Crystal record: Sr2Au (I4/mcm)

The starting structure is a calculated one from the Alexandria database (agm002320873).

How was it computed?
Our DFT code relaxed the cell in r2SCAN, with our DFT code's soft PAW datasets, plane waves to 500 eV, Gaussian smearing of 0.1 eV. A copy was also relaxed with PBEsol (our DFT code).

Computing times, on virtual CPUs of a shared AMD EPYC server
Method | k-points | One run
r2SCAN (our DFT code) | 7×7×7 | 47 s on 1 CPU
PBEsol (our DFT code) | 7×7×7 | 23 s on 1 CPU
OFR2 (VASP) | 7×7×7 | not given
SCAN (VASP) | 7×7×7 | not given
HSE06 (our DFT code) | 6×6×6 | 60 s on 6 CPUs
HISS (our DFT code) | 6×6×6 | 56 s on 6 CPUs
One run is the wall time to compute the 6-atom cell from scratch, at fixed geometry with those k-points, plus any analysis of its bands, orbitals and charges, which differs between methods.

The plasma energy is the unscreened one, from the bands' slopes on the Fermi surface, which was sampled on a fine grid of its own, and not on the k-mesh. It is not the plasmon's energy, which is shifted by transitions between bands. Among metals that have been measured, Drude fits to optical data mostly come within 10% of such values for simple and noble metals. They are up to about 40% lower for transition metals and their compounds, and lower still for strongly correlated ones. The mean over directions is a root mean square. Spin-orbit coupling can matter with Au: in tests on metals with 5d elements, it lowered the plasma energy by 5% typically and 17% at most. The resistivity is only the part that phonons cause in a perfect, ordered crystal, by the Boltzmann equation with harmonic phonons and no thermal expansion. ABINIT's is scaled to our DFT code's PBEsol plasma energy. In tests, half of 74 compounds measured 1.1 to 2 times r2SCAN's value, or 1.2 to 2.1 times PBEsol's, in part from their defects. A quarter measured more, carbides often several times as much, and a few about a third less than was computed. Spin-orbit coupling is left out, and can matter with Au: in tests with Ta, W, Re, Ir and Pt, leaving it out put the resistivity 4 to 36% low. The mean over directions is the inverse of the mean conductivity, and is near a polycrystal's value.

Where are the atoms?
The crystal is tetragonal (I4/mcm). Its primitive cell in POSCAR format:
Sr2Au
1.0
-3.8277 3.8277 3.6782
3.8277 -3.8277 3.6782
3.8277 3.8277 -3.6782
Sr Au
4 2
Direct
0.6886 0.1886 0.8772
0.3114 0.8114 0.1228
0.1886 0.3114 0.5
0.8114 0.6886 0.5
0.25 0.25 0
0.75 0.75 0

What does the calculation predict?
Method | Formation energy (eV/atom) | Volume per atom (Å³) | Resistivity from phonons at 300 K (mean over directions), in μΩ cm | Drude plasma energy (mean over directions), in eV
r2SCAN | −0.548 | 35.93 | 29.2 | 3.60
PBEsol | −0.496 | 34.25 | 36.1 | 3.44

It has no band gap in r2SCAN, and the states at the Fermi level are mainly Sr s and Sr d. It has none in HSE06 or HISS either.

What is known of its stability?
At 0 K, r2SCAN finds no imaginary vibration in a supercell of 48 atoms.